Relaxed structures: InAlO3

Films of InAlO3 with (11-20) faces were cut to different thicknesses. Each has the bulk's composition, and bare surfaces. Indices refer to the conventional cell of the ordered crystal (R3m). The in-plane lattice was held at the bulk's, and all atoms relaxed.

The (11-20) surface of InAlO3 (R3m), 6.6 Å film, relaxed in PBE:
20
Lattice="6.3358 0 0 -1.6934 5.4148 0 0 0 17.9133" pbc="T T F"
O 0.75 0.118 5.77
O 2.705 3.595 6.388
In 1.915 1.607 6.459
Al 4.471 4.272 6.619
O 5.403 2.829 6.826
O 3.516 0.964 7.836
Al 5.424 1.626 8.107
In 1.646 4.237 8.152
O 4.075 5.153 8.214
O 0.975 2.099 8.352
O 0.128 4.807 9.561
O 4.921 2.445 9.7
In 2.493 1.53 9.762
Al 4.577 4.334 9.806
O 2.669 3.671 10.077
O 6.25 0.122 11.087
Al 5.318 1.564 11.294
O 3.552 0.887 11.526
In 1.068 4.314 11.454
O -0.096 2.826 12.144

The (11-20) surface of InAlO3 (R3m), 8.2 Å film, relaxed in PBE:
25
Lattice="6.3358 0 0 -1.6934 5.4148 0 0 0 19.5511" pbc="T T F"
O 0.766 0.136 5.75
In 1.95 1.632 6.429
O 2.671 3.66 6.372
Al 4.423 4.35 6.637
O 5.307 2.896 6.922
O 3.469 0.921 7.867
Al 5.427 1.641 8.144
In 1.457 4.225 8.1
O 4.18 5.25 8.235
O 0.953 2.122 8.265
In 2.407 1.528 9.776
O 4.951 2.365 9.776
O 2.741 3.694 9.776
Al 4.55 4.276 9.776
O 0.073 4.781 9.776
O 0.953 2.122 11.286
O 4.18 5.25 11.316
Al 5.427 1.641 11.407
In 1.457 4.225 11.451
O 3.469 0.921 11.685
O 5.307 2.896 12.629
Al 4.423 4.35 12.914
In 1.95 1.632 13.122
O 2.671 3.66 13.179
O 0.766 0.136 13.801

The (11-20) surface of InAlO3 (R3m), 9.8 Å film, relaxed in PBE:
30
Lattice="6.3358 0 0 -1.6934 5.4148 0 0 0 21.1889" pbc="T T F"
O -0.36 5.254 6.194
O 2.677 3.785 6.358
In 2.136 1.729 6.52
Al 4.478 4.302 6.719
O 5.1 2.694 6.785
In 1.28 4.348 7.986
O 3.462 1.014 8.053
Al 5.336 1.649 8.175
O 0.855 2.222 8.181
O 4.135 5.267 8.234
O 2.636 3.729 9.734
O -0.038 4.86 9.716
In 2.187 1.601 9.812
O 5.01 2.478 9.809
Al 4.462 4.293 9.788
Al 5.309 1.586 11.401
In 1.341 4.308 11.377
O 4.163 5.186 11.38
O 3.483 1.021 11.455
O 0.808 2.153 11.473
O 4.982 2.56 12.955
Al 4.489 4.356 13.014
O 0.009 4.929 13.008
O 2.616 3.722 13.136
In 2.127 1.64 13.203
O 4.254 5.401 14.404
Al 5.325 1.595 14.47
In 1.289 4.436 14.669
O 3.523 1.078 14.831
O 0.487 2.546 14.995

The (11-20) surface of InAlO3 (R3m), 11.5 Å film, relaxed in PBE:
35
Lattice="6.3358 0 0 -1.6934 5.4148 0 0 0 22.8266" pbc="T T F"
O 0.722 0.206 5.772
In 1.939 1.688 6.428
O 2.636 3.729 6.361
Al 4.382 4.424 6.663
O 5.249 2.971 6.972
O 3.448 0.994 7.87
In 1.459 4.284 8.098
Al 5.383 1.702 8.173
O 0.913 2.171 8.244
O 4.112 5.303 8.277
O 0.034 4.806 9.701
In 2.293 1.54 9.758
O 5.018 2.426 9.841
O 2.713 3.684 9.782
Al 4.528 4.268 9.783
O 3.553 0.895 11.413
Al 5.399 1.513 11.413
O 0.882 2.082 11.413
In 1.337 4.202 11.413
O 4.288 5.141 11.413
O 5.018 2.426 12.985
O 2.713 3.684 13.045
Al 4.528 4.268 13.044
In 2.293 1.54 13.069
O 0.034 4.806 13.125
O 4.112 5.303 14.55
O 0.913 2.171 14.583
Al 5.383 1.702 14.653
In 1.459 4.284 14.729
O 3.448 0.994 14.957
O 5.249 2.971 15.855
Al 4.382 4.424 16.163
In 1.939 1.688 16.399
O 2.636 3.729 16.466
O 0.722 0.206 17.054
